Crystal record: ScTi2Co (P21/m)

The starting structure is a calculated one from the Alexandria database (agm005735420).

The geometry is from r2SCAN (VASP, 450 eV cutoff) under symmetry constraints. Values from PBEsol (VASP) and the machine-learned potential MACE-MPA-0 follow a separate relaxation.

Computing times, on virtual CPUs of a shared AMD EPYC server
Method | k-points | One run
r2SCAN (VASP) | 7×13×5 | not given
r2SCAN (GPAW) | 7×13×5 | 14 min on 8 CPUs
PBEsol (VASP) | 7×13×5 | not given
MS-PBEl (VASP) | 7×13×5 | not given
MACE-MPA-0 | n/a | under 1 s on 1 CPU
One run is the wall time to compute the 8-atom cell from scratch, at fixed geometry with those k-points, plus any analysis of its bands, orbitals and charges, which differs between methods.

The properties listed below are for a state with no moment on Co. The density of states is a broadened average over interpolated bands, and can be 20% or more from the value at the Fermi level itself. The k-mesh alone can make changes of about 3% in the density of states, so its trend here is hardly resolved.

Property | r2SCAN | PBEsol | MACE-MPA-0
Formation energy (eV/atom) | −0.124 | −0.194 | −0.189
Volume per atom (Å³) | 17.06 | 16.38 | 16.79
Bulk modulus (GPa) | n/a | n/a | 94
Density of states within 0.4 eV of E_F (states/eV per atom) | 1.20 | 1.25 | n/a

It has no band gap in r2SCAN.

At 0 K, MACE-MPA-0 finds no imaginary vibration in a supercell of 64 atoms.

Monoclinic, P21/m (No. 11), with a = 5.867 Å, b = 3.071 Å, c = 7.684 Å, β = 99.7°
Sc 2e (0.242, 3/4, 0.447)
Ti 2e (0.910, 1/4, 0.142), 2e (0.397, 1/4, 0.124)
Co 2e (0.321, 1/4, 0.727)